Relaxed structures: Mg2Sc2Ir4B

In Mg2Sc2Ir4B, one Mg atom in 8 was replaced by Al, Cd or Sn. All runs used one cell of 36 atoms, in which the atoms and the lattice relaxed.

Mg2Sc2Ir4B (I4/mmm), relaxed in r2SCAN+D3(BJ):
{"group": "I4/mmm", "cell": {"a": 5.991, "c": 7.48}, "sites": [["B", "2a", 0, 0, 0], ["Ir", "8h", 0.242, 0.242, 0], ["Mg", "4e", 0, 0, 0.2992], ["Sc", "4d", 0, 0.5, 0.25]]}

Mg2Sc2Ir4B (I4/mmm), relaxed in HSE06:
{"group": "I4/mmm", "cell": {"a": 6.018, "c": 7.486}, "sites": [["B", "2a", 0, 0, 0], ["Ir", "8h", 0.2406, 0.2406, 0], ["Mg", "4e", 0, 0, 0.3014], ["Sc", "4d", 0, 0.5, 0.25]]}

Mg2Sc2Ir4B (I4/mmm), relaxed in HSE12:
{"group": "I4/mmm", "cell": {"a": 6.014, "c": 7.466}, "sites": [["B", "2a", 0, 0, 0], ["Ir", "8h", 0.2404, 0.2404, 0], ["Mg", "4e", 0, 0, 0.302], ["Sc", "4d", 0, 0.5, 0.25]]}

Al substituting for Mg in Mg2Sc2Ir4B (I4/mmm), 1 in 8, relaxed in r2SCAN:
{"group": "I4mm", "cell": {"a": 8.491, "c": 15.066}, "sites": [["Al", "2a", 0, 0, 0.844], ["B", "2a", 0, 0, 0.4998], ["B", "2a", 0, 0, 0.9931], ["B", "4b", 0, 0.5, 0.2502], ["Ir", "8d", 0, 0.2416, 0.5004], ["Ir", "8d", 0, 0.2423, 0.9994], ["Ir", "8d", 0, 0.255, 0.7538], ["Ir", "8d", 0, 0.2588, 0.2495], ["Mg", "2a", 0, 0, 0.1459], ["Mg", "2a", 0, 0, 0.3494], ["Mg", "2a", 0, 0, 0.6494], ["Mg", "4b", 0, 0.5, 0.1004], ["Mg", "4b", 0, 0.5, 0.3998], ["Sc", "8c", 0.2497, 0.2497, 0.3764], ["Sc", "8c", 0.2499, 0.2499, 0.125]]}

Al substituting for Mg in Mg2Sc2Ir4B (I4/mmm), 1 in 8, relaxed in PBEsol:
{"group": "I4mm", "cell": {"a": 8.415, "c": 15.111}, "sites": [["Al", "2a", 0, 0, 0.8461], ["B", "2a", 0, 0, 0.5], ["B", "2a", 0, 0, 0.993], ["B", "4b", 0, 0.5, 0.2502], ["Ir", "8d", 0, 0.2433, 0.5004], ["Ir", "8d", 0, 0.244, 0.9994], ["Ir", "8d", 0, 0.2538, 0.7536], ["Ir", "8d", 0, 0.2569, 0.2494], ["Mg", "2a", 0, 0, 0.144], ["Mg", "2a", 0, 0, 0.3514], ["Mg", "2a", 0, 0, 0.6479], ["Mg", "4b", 0, 0.5, 0.1024], ["Mg", "4b", 0, 0.5, 0.3978], ["Sc", "8c", 0.2496, 0.2496, 0.3762], ["Sc", "8c", 0.2499, 0.2499, 0.1251]]}

Al substituting for Mg in Mg2Sc2Ir4B (I4/mmm), 1 in 8, relaxed in r2SCAN+D3(BJ):
{"group": "I4mm", "cell": {"a": 8.449, "c": 14.976}, "sites": [["Al", "2a", 0, 0, 0.8449], ["B", "2a", 0, 0, 0.4999], ["B", "2a", 0, 0, 0.9933], ["B", "4b", 0, 0.5, 0.2501], ["Ir", "8d", 0, 0.2422, 0.5004], ["Ir", "8d", 0, 0.2429, 0.9994], ["Ir", "8d", 0, 0.2546, 0.7537], ["Ir", "8d", 0, 0.2581, 0.2495], ["Mg", "2a", 0, 0, 0.1454], ["Mg", "2a", 0, 0, 0.3499], ["Mg", "2a", 0, 0, 0.6491], ["Mg", "4b", 0, 0.5, 0.1009], ["Mg", "4b", 0, 0.5, 0.3993], ["Sc", "8c", 0.2495, 0.2495, 0.3763], ["Sc", "8c", 0.25, 0.25, 0.125]]}

Al substituting for Mg in Mg2Sc2Ir4B (I4/mmm), 1 in 8, relaxed in HSE06:
{"group": "I4mm", "cell": {"a": 8.48, "c": 15.012}, "sites": [["Al", "2a", 0, 0, 0.8436], ["B", "2a", 0, 0, 0.4997], ["B", "2a", 0, 0, 0.9941], ["B", "4b", 0, 0.5, 0.25], ["Ir", "8d", 0, 0.241, 0.5003], ["Ir", "8d", 0, 0.2415, 0.9991], ["Ir", "8d", 0, 0.2554, 0.754], ["Ir", "8d", 0, 0.2597, 0.2496], ["Mg", "2a", 0, 0, 0.1469], ["Mg", "2a", 0, 0, 0.3489], ["Mg", "2a", 0, 0, 0.6497], ["Mg", "4b", 0, 0.5, 0.0997], ["Mg", "4b", 0, 0.5, 0.4002], ["Sc", "8c", 0.2494, 0.2494, 0.3765], ["Sc", "8c", 0.2499, 0.2499, 0.1248]]}

Al substituting for Mg in Mg2Sc2Ir4B (I4/mmm), 1 in 8, relaxed in HSE12:
{"group": "I4mm", "cell": {"a": 8.474, "c": 14.975}, "sites": [["Al", "2a", 0, 0, 0.8434], ["B", "2a", 0, 0, 0.4997], ["B", "2a", 0, 0, 0.9944], ["B", "4b", 0, 0.5, 0.25], ["Ir", "8d", 0, 0.2408, 0.5003], ["Ir", "8d", 0, 0.2413, 0.999], ["Ir", "8d", 0, 0.2556, 0.754], ["Ir", "8d", 0, 0.2599, 0.2497], ["Mg", "2a", 0, 0, 0.1473], ["Mg", "2a", 0, 0, 0.3487], ["Mg", "2a", 0, 0, 0.65], ["Mg", "4b", 0, 0.5, 0.0993], ["Mg", "4b", 0, 0.5, 0.4005], ["Sc", "8c", 0.2494, 0.2494, 0.3765], ["Sc", "8c", 0.2499, 0.2499, 0.1248]]}

Cd substituting for Mg in Mg2Sc2Ir4B (I4/mmm), 1 in 8, relaxed in r2SCAN:
{"group": "I4mm", "cell": {"a": 8.511, "c": 15.146}, "sites": [["B", "2a", 0, 0, 0.0026], ["B", "2a", 0, 0, 0.4999], ["B", "4b", 0, 0.5, 0.249], ["Cd", "2a", 0, 0, 0.8532], ["Ir", "8d", 0, 0.2414, 0.4996], ["Ir", "8d", 0, 0.2424, 0.0012], ["Ir", "8d", 0, 0.2574, 0.2509], ["Ir", "8d", 0, 0.2606, 0.748], ["Mg", "2a", 0, 0, 0.1513], ["Mg", "2a", 0, 0, 0.3509], ["Mg", "2a", 0, 0, 0.649], ["Mg", "4b", 0, 0.5, 0.1], ["Mg", "4b", 0, 0.5, 0.3993], ["Sc", "8c", 0.2494, 0.2494, 0.1245], ["Sc", "8c", 0.2498, 0.2498, 0.875]]}

Cd substituting for Mg in Mg2Sc2Ir4B (I4/mmm), 1 in 8, relaxed in PBEsol:
{"group": "I4mm", "cell": {"a": 8.423, "c": 15.216}, "sites": [["B", "2a", 0, 0, 0.0021], ["B", "2a", 0, 0, 0.4997], ["B", "4b", 0, 0.5, 0.2491], ["Cd", "2a", 0, 0, 0.8554], ["Ir", "8d", 0, 0.2434, 0.4996], ["Ir", "8d", 0, 0.2444, 0.0011], ["Ir", "8d", 0, 0.2556, 0.2508], ["Ir", "8d", 0, 0.2581, 0.7481], ["Mg", "2a", 0, 0, 0.1489], ["Mg", "2a", 0, 0, 0.3528], ["Mg", "2a", 0, 0, 0.6467], ["Mg", "4b", 0, 0.5, 0.1022], ["Mg", "4b", 0, 0.5, 0.3973], ["Sc", "8c", 0.2495, 0.2495, 0.1246], ["Sc", "8c", 0.2497, 0.2497, 0.875]]}

Cd substituting for Mg in Mg2Sc2Ir4B (I4/mmm), 1 in 8, relaxed in r2SCAN+D3(BJ):
{"group": "I4mm", "cell": {"a": 8.466, "c": 15.06}, "sites": [["B", "2a", 0, 0, 0.0027], ["B", "2a", 0, 0, 0.4999], ["B", "4b", 0, 0.5, 0.249], ["Cd", "2a", 0, 0, 0.8538], ["Ir", "8d", 0, 0.2421, 0.4996], ["Ir", "8d", 0, 0.2432, 0.0012], ["Ir", "8d", 0, 0.2567, 0.2509], ["Ir", "8d", 0, 0.2599, 0.7479], ["Mg", "2a", 0, 0, 0.1509], ["Mg", "2a", 0, 0, 0.3514], ["Mg", "2a", 0, 0, 0.6485], ["Mg", "4b", 0, 0.5, 0.1005], ["Mg", "4b", 0, 0.5, 0.3988], ["Sc", "8c", 0.2494, 0.2494, 0.1245], ["Sc", "8c", 0.2498, 0.2498, 0.875]]}

Cd substituting for Mg in Mg2Sc2Ir4B (I4/mmm), 1 in 8, relaxed in HSE06:
{"group": "I4mm", "cell": {"a": 8.512, "c": 15.048}, "sites": [["B", "2a", 0, 0, 0.0025], ["B", "2a", 0, 0, 0.4999], ["B", "4b", 0, 0.5, 0.2491], ["Cd", "2a", 0, 0, 0.8523], ["Ir", "8d", 0, 0.2406, 0.4998], ["Ir", "8d", 0, 0.2415, 0.0012], ["Ir", "8d", 0, 0.2583, 0.2506], ["Ir", "8d", 0, 0.2617, 0.7479], ["Mg", "2a", 0, 0, 0.1519], ["Mg", "2a", 0, 0, 0.35], ["Mg", "2a", 0, 0, 0.6498], ["Mg", "4b", 0, 0.5, 0.0993], ["Mg", "4b", 0, 0.5, 0.4002], ["Sc", "8c", 0.2494, 0.2494, 0.1245], ["Sc", "8c", 0.2499, 0.2499, 0.375]]}

Cd substituting for Mg in Mg2Sc2Ir4B (I4/mmm), 1 in 8, relaxed in HSE12:
{"group": "I4mm", "cell": {"a": 8.513, "c": 14.992}, "sites": [["B", "2a", 0, 0, 0.0026], ["B", "2a", 0, 0, 0.4999], ["B", "4b", 0, 0.5, 0.2491], ["Cd", "2a", 0, 0, 0.8519], ["Ir", "8d", 0, 0.2403, 0.4998], ["Ir", "8d", 0, 0.2411, 0.0012], ["Ir", "8d", 0, 0.2586, 0.2506], ["Ir", "8d", 0, 0.2621, 0.7479], ["Mg", "2a", 0, 0, 0.1524], ["Mg", "2a", 0, 0, 0.3495], ["Mg", "2a", 0, 0, 0.6503], ["Mg", "4b", 0, 0.5, 0.0989], ["Mg", "4b", 0, 0.5, 0.4007], ["Sc", "8c", 0.2494, 0.2494, 0.1245], ["Sc", "8c", 0.2499, 0.2499, 0.375]]}

Sn substituting for Mg in Mg2Sc2Ir4B (I4/mmm), 1 in 8, relaxed in r2SCAN:
{"group": "I4mm", "cell": {"a": 8.501, "c": 15.237}, "sites": [["B", "2a", 0, 0, 0.0031], ["B", "2a", 0, 0, 0.4985], ["B", "4b", 0, 0.5, 0.249], ["Ir", "8d", 0, 0.2418, 0.4998], ["Ir", "8d", 0, 0.2435, 0.0008], ["Ir", "8d", 0, 0.2574, 0.2506], ["Ir", "8d", 0, 0.2592, 0.7494], ["Mg", "2a", 0, 0, 0.1511], ["Mg", "2a", 0, 0, 0.3498], ["Mg", "2a", 0, 0, 0.6463], ["Mg", "4b", 0, 0.5, 0.1003], ["Mg", "4b", 0, 0.5, 0.3989], ["Sc", "8c", 0.2465, 0.2465, 0.3765], ["Sc", "8c", 0.2485, 0.2485, 0.1242], ["Sn", "2a", 0, 0, 0.8495]]}

Sn substituting for Mg in Mg2Sc2Ir4B (I4/mmm), 1 in 8, relaxed in PBEsol:
{"group": "I4mm", "cell": {"a": 8.429, "c": 15.262}, "sites": [["B", "2a", 0, 0, 0.0029], ["B", "2a", 0, 0, 0.4987], ["B", "4b", 0, 0.5, 0.2491], ["Ir", "8d", 0, 0.2434, 0.4997], ["Ir", "8d", 0, 0.245, 0.0009], ["Ir", "8d", 0, 0.2559, 0.2505], ["Ir", "8d", 0, 0.2577, 0.7494], ["Mg", "2a", 0, 0, 0.1493], ["Mg", "2a", 0, 0, 0.3516], ["Mg", "2a", 0, 0, 0.6451], ["Mg", "4b", 0, 0.5, 0.1021], ["Mg", "4b", 0, 0.5, 0.3971], ["Sc", "8c", 0.2466, 0.2466, 0.3763], ["Sc", "8c", 0.2487, 0.2487, 0.1243], ["Sn", "2a", 0, 0, 0.8511]]}

Sn substituting for Mg in Mg2Sc2Ir4B (I4/mmm), 1 in 8, relaxed in r2SCAN+D3(BJ):
{"group": "I4mm", "cell": {"a": 8.457, "c": 15.149}, "sites": [["B", "2a", 0, 0, 0.0035], ["B", "2a", 0, 0, 0.4986], ["B", "4b", 0, 0.5, 0.249], ["Ir", "8d", 0, 0.2425, 0.4998], ["Ir", "8d", 0, 0.2442, 0.0007], ["Ir", "8d", 0, 0.2567, 0.2505], ["Ir", "8d", 0, 0.2586, 0.7493], ["Mg", "2a", 0, 0, 0.1508], ["Mg", "2a", 0, 0, 0.3503], ["Mg", "2a", 0, 0, 0.6461], ["Mg", "4b", 0, 0.5, 0.1007], ["Mg", "4b", 0, 0.5, 0.3984], ["Sc", "8c", 0.2464, 0.2464, 0.3764], ["Sc", "8c", 0.2486, 0.2486, 0.1242], ["Sn", "2a", 0, 0, 0.8504]]}

Sn substituting for Mg in Mg2Sc2Ir4B (I4/mmm), 1 in 8, relaxed in HSE06:
{"group": "I4mm", "cell": {"a": 8.49, "c": 15.179}, "sites": [["B", "2a", 0, 0, 0.0037], ["B", "2a", 0, 0, 0.4984], ["B", "4b", 0, 0.5, 0.2489], ["Ir", "8d", 0, 0.2411, 0.5], ["Ir", "8d", 0, 0.2426, 0.0003], ["Ir", "8d", 0, 0.2582, 0.2505], ["Ir", "8d", 0, 0.2595, 0.7498], ["Mg", "2a", 0, 0, 0.1518], ["Mg", "2a", 0, 0, 0.3491], ["Mg", "2a", 0, 0, 0.6468], ["Mg", "4b", 0, 0.5, 0.0995], ["Mg", "4b", 0, 0.5, 0.3995], ["Sc", "8c", 0.2461, 0.2461, 0.3766], ["Sc", "8c", 0.2484, 0.2484, 0.1241], ["Sn", "2a", 0, 0, 0.8493]]}

Sn substituting for Mg in Mg2Sc2Ir4B (I4/mmm), 1 in 8, relaxed in HSE12:
{"group": "I4mm", "cell": {"a": 8.485, "c": 15.138}, "sites": [["B", "2a", 0, 0, 0.004], ["B", "2a", 0, 0, 0.4984], ["B", "4b", 0, 0.5, 0.2488], ["Ir", "8d", 0, 0.2409, 0.5001], ["Ir", "8d", 0, 0.2422, 0.0001], ["Ir", "8d", 0, 0.2585, 0.2505], ["Ir", "8d", 0, 0.2596, 0.75], ["Mg", "2a", 0, 0, 0.1523], ["Mg", "2a", 0, 0, 0.3488], ["Mg", "2a", 0, 0, 0.6471], ["Mg", "4b", 0, 0.5, 0.099], ["Mg", "4b", 0, 0.5, 0.3998], ["Sc", "8c", 0.246, 0.246, 0.3766], ["Sc", "8c", 0.2483, 0.2483, 0.124], ["Sn", "2a", 0, 0, 0.8492]]}
